Relaxed structures: Y2ScInN4

In Y2ScInN4, every N atom was replaced by P, As or Sb. Each began in the structure of Y2ScInN4, and the atoms and the lattice relaxed within its symmetry.

Y2ScInP4 (I-4m2), relaxed in PBEsol (VASP):
{"group": "I-4m2", "cell": {"a": 5.517, "c": 11.009}, "sites": [["In", "2c", 0, 0.5, 0.25], ["P", "4e", 0, 0, 0.2574], ["P", "4f", 0, 0.5, 0.0008], ["Sc", "2b", 0, 0, 0.5], ["Y", "2a", 0, 0, 0], ["Y", "2d", 0, 0.5, 0.75]]}

Y2ScInAs4 (I-4m2), relaxed in PBEsol (VASP):
{"group": "I-4m2", "cell": {"a": 5.673, "c": 11.384}, "sites": [["As", "4e", 0, 0, 0.2572], ["As", "4f", 0, 0.5, 0.5003], ["In", "2c", 0, 0.5, 0.25], ["Sc", "2b", 0, 0, 0.5], ["Y", "2a", 0, 0, 0], ["Y", "2d", 0, 0.5, 0.75]]}

Y2ScInSb4 (I-4m2), unstable to distortion according to a learned potential, relaxed in PBEsol (VASP):
{"group": "I-4m2", "cell": {"a": 6.034, "c": 12.285}, "sites": [["In", "2c", 0, 0.5, 0.25], ["Sb", "4e", 0, 0, 0.2565], ["Sb", "4f", 0, 0.5, 0.5022], ["Sc", "2b", 0, 0, 0.5], ["Y", "2a", 0, 0, 0], ["Y", "2d", 0, 0.5, 0.75]]}
